Relaxed structures: InGa2S4

In InGa2S4, every S atom was replaced by Se or Te. Each began in the structure of InGa2S4, and the atoms and the lattice relaxed within its symmetry.

InGa2S4 (Pm), relaxed in r2SCAN+D3(BJ) (VASP):
{"group": "Pm", "cell": {"a": 6.434, "b": 3.611, "c": 12.314, "beta": 98.41}, "sites": [["Ga", "1a", 0.6071, 0, 0.7167], ["Ga", "1b", 0.1088, 0.5, 0.7221], ["Ga", "1b", 0.4731, 0.5, 0.9812], ["Ga", "1b", 0.9815, 0.5, 0.3039], ["In", "1a", 0.4451, 0, 0.2687], ["In", "1a", 0.9674, 0, 0.998], ["S", "1a", 0.1559, 0, 0.3903], ["S", "1a", 0.2566, 0, 0.8727], ["S", "1a", 0.6284, 0, 0.1007], ["S", "1a", 0.9088, 0, 0.6333], ["S", "1b", 0.1427, 0.5, 0.1413], ["S", "1b", 0.4082, 0.5, 0.6318], ["S", "1b", 0.6696, 0.5, 0.3691], ["S", "1b", 0.7469, 0.5, 0.8702]]}

InGa2Se4 (Pm), relaxed in rev-vdW-DF2 (Quantum ESPRESSO):
{"group": "Pm", "cell": {"a": 6.817, "b": 3.811, "c": 12.92, "beta": 98.02}, "sites": [["Ga", "1a", 0.6121, 0, 0.7162], ["Ga", "1b", 0.1126, 0.5, 0.7204], ["Ga", "1b", 0.4688, 0.5, 0.9825], ["Ga", "1b", 0.9793, 0.5, 0.3023], ["In", "1a", 0.4473, 0, 0.2735], ["In", "1a", 0.9651, 0, 0.9983], ["Se", "1a", 0.1558, 0, 0.3943], ["Se", "1a", 0.2537, 0, 0.8721], ["Se", "1a", 0.626, 0, 0.1032], ["Se", "1a", 0.9123, 0, 0.6266], ["Se", "1b", 0.1393, 0.5, 0.139], ["Se", "1b", 0.4124, 0.5, 0.6257], ["Se", "1b", 0.6698, 0.5, 0.3761], ["Se", "1b", 0.7453, 0.5, 0.8698]]}

InGa2Te4 (Pm), relaxed in rev-vdW-DF2 (Quantum ESPRESSO):
{"group": "Pm", "cell": {"a": 7.507, "b": 4.116, "c": 13.716, "beta": 94.66}, "sites": [["Ga", "1a", 0.6144, 0, 0.7176], ["Ga", "1b", 0.0128, 0.5, 0.3037], ["Ga", "1b", 0.1174, 0.5, 0.7181], ["Ga", "1b", 0.4294, 0.5, 0.9765], ["In", "1a", 0.5058, 0, 0.2952], ["In", "1a", 0.93, 0, 0.9965], ["Te", "1a", 0.1879, 0, 0.3963], ["Te", "1a", 0.2307, 0, 0.8669], ["Te", "1a", 0.5817, 0, 0.0992], ["Te", "1a", 0.9228, 0, 0.6228], ["Te", "1b", 0.1065, 0.5, 0.1232], ["Te", "1b", 0.4238, 0.5, 0.6209], ["Te", "1b", 0.7103, 0.5, 0.3947], ["Te", "1b", 0.7264, 0.5, 0.8684]]}

InGa2Se4 (Pm), held on the lattice of InGa2S4, relaxed in r2SCAN+D3(BJ) (VASP):
{"group": "Pm", "cell": {"a": 6.435, "b": 3.611, "c": 12.31, "beta": 98.41}, "sites": [["Ga", "1a", 0.5864, 0, 0.7115], ["Ga", "1b", 0.0962, 0.5, 0.7206], ["Ga", "1b", 0.493, 0.5, 0.9991], ["Ga", "1b", 0.927, 0.5, 0.2841], ["In", "1a", 0.4282, 0, 0.2844], ["In", "1a", 0.989, 0, 0.9929], ["Se", "1a", 0.1117, 0, 0.3888], ["Se", "1a", 0.2912, 0, 0.8679], ["Se", "1a", 0.6879, 0, 0.1256], ["Se", "1a", 0.8962, 0, 0.6211], ["Se", "1b", 0.1957, 0.5, 0.1312], ["Se", "1b", 0.3868, 0.5, 0.6127], ["Se", "1b", 0.6481, 0.5, 0.3967], ["Se", "1b", 0.7625, 0.5, 0.8632]]}

InGa2Se4 (Pm), held on the lattice of InGa2S4, relaxed in rev-vdW-DF2 (Quantum ESPRESSO):
{"group": "Pm", "cell": {"a": 6.489, "b": 3.644, "c": 12.308, "beta": 98.4}, "sites": [["Ga", "1a", 0.5824, 0, 0.7103], ["Ga", "1b", 0.0914, 0.5, 0.7196], ["Ga", "1b", 0.495, 0.5, 0.9996], ["Ga", "1b", 0.9256, 0.5, 0.2843], ["In", "1a", 0.4283, 0, 0.2862], ["In", "1a", 0.9914, 0, 0.9931], ["Se", "1a", 0.1107, 0, 0.3904], ["Se", "1a", 0.2945, 0, 0.8672], ["Se", "1a", 0.6919, 0, 0.1271], ["Se", "1a", 0.8922, 0, 0.6185], ["Se", "1b", 0.2002, 0.5, 0.1315], ["Se", "1b", 0.3826, 0.5, 0.6105], ["Se", "1b", 0.6478, 0.5, 0.3992], ["Se", "1b", 0.766, 0.5, 0.8625]]}
